Relaxed structures: InAlPAs

In InAlPAs, every P atom was replaced by N or Sb. Each began in the structure of InAlPAs, and the atoms and the lattice relaxed within its symmetry.

InAlPAs (Pmm2), relaxed in TPSS (VASP):
{"group": "Pmm2", "cell": {"a": 4.09, "b": 4.123, "c": 5.832}, "sites": [["Al", "1b", 0, 0.5, 0.7419], ["As", "1a", 0, 0, 0.9765], ["In", "1c", 0.5, 0, 0.2589], ["P", "1d", 0.5, 0.5, 0.5227]]}

InAlPAs (Pmm2), relaxed in LDA (SIESTA):
{"group": "Pmm2", "cell": {"a": 4.047, "b": 4.072, "c": 5.742}, "sites": [["Al", "1b", 0, 0.5, 0.7419], ["As", "1a", 0, 0, 0.9783], ["In", "1c", 0.5, 0, 0.259], ["P", "1d", 0.5, 0.5, 0.5208]]}

InAlNAs (Pmm2), relaxed in r2SCAN (VASP):
{"group": "Pmm2", "cell": {"a": 3.447, "b": 3.914, "c": 5.407}, "sites": [["Al", "1b", 0, 0.5, 0.6935], ["As", "1a", 0, 0, 0.9599], ["In", "1c", 0.5, 0, 0.319], ["N", "1d", 0.5, 0.5, 0.5276]]}

InAlSbAs (Pmm2), relaxed in r2SCAN (VASP):
{"group": "Pmm2", "cell": {"a": 4.305, "b": 4.352, "c": 6.135}, "sites": [["Al", "1c", 0.5, 0, 0.2323], ["As", "1a", 0, 0, 0.0189], ["In", "1b", 0, 0.5, 0.7684], ["Sb", "1d", 0.5, 0.5, 0.4804]]}

InAlSbAs (Pmm2), relaxed in TPSS (VASP):
{"group": "Pmm2", "cell": {"a": 4.327, "b": 4.381, "c": 6.169}, "sites": [["Al", "1c", 0.5, 0, 0.2328], ["As", "1a", 0, 0, 0.0194], ["In", "1b", 0, 0.5, 0.7681], ["Sb", "1d", 0.5, 0.5, 0.4797]]}

InAlSbAs (Pmm2), relaxed in LDA (SIESTA):
{"group": "Pmm2", "cell": {"a": 4.277, "b": 4.313, "c": 6.067}, "sites": [["Al", "1c", 0.5, 0, 0.2327], ["As", "1a", 0, 0, 0.0183], ["In", "1b", 0, 0.5, 0.7678], ["Sb", "1d", 0.5, 0.5, 0.4813]]}
